Relaxed structures: Eu2PtAu

Biaxial strain was applied to Eu2PtAu in the (001) plane. Positive strain is tensile. The atoms and the rest of the lattice relaxed, so that the only stress is the imposed one.

Eu2PtAu (Fm-3m), spin-polarized, relaxed in PBEsol (VASP):
{"group": "Fm-3m", "cell": {"a": 7.15}, "sites": [["Au", "4a", 0, 0, 0], ["Eu", "8c", 0.25, 0.25, 0.25], ["Pt", "4b", 0, 0, 0.5]]}

Eu2PtAu (Fm-3m), -1.2% biaxial strain in the (001) plane, spin-polarized, relaxed in PBEsol (VASP):
{"group": "I4/mmm", "cell": {"a": 4.995, "c": 7.251}, "sites": [["Au", "2a", 0, 0, 0], ["Eu", "4d", 0, 0.5, 0.25], ["Pt", "2b", 0, 0, 0.5]]}

Eu2PtAu (Fm-3m), +1.2% biaxial strain in the (001) plane, spin-polarized, relaxed in PBEsol (VASP):
{"group": "I4/mmm", "cell": {"a": 5.116, "c": 7.046}, "sites": [["Au", "2a", 0, 0, 0], ["Eu", "4d", 0, 0.5, 0.25], ["Pt", "2b", 0, 0, 0.5]]}

Eu2PtAu (Fm-3m), +2.4% biaxial strain in the (001) plane, spin-polarized, relaxed in PBEsol (VASP):
{"group": "I4/mmm", "cell": {"a": 5.177, "c": 6.947}, "sites": [["Au", "2a", 0, 0, 0], ["Eu", "4d", 0, 0.5, 0.25], ["Pt", "2b", 0, 0, 0.5]]}

Eu2PtAu (Fm-3m), +2.4% biaxial strain in the (001) plane, other dimensions held, spin-polarized, relaxed in PBEsol (VASP):
{"group": "I4/mmm", "cell": {"a": 5.177, "c": 7.15}, "sites": [["Au", "2a", 0, 0, 0], ["Eu", "4d", 0, 0.5, 0.25], ["Pt", "2b", 0, 0, 0.5]]}
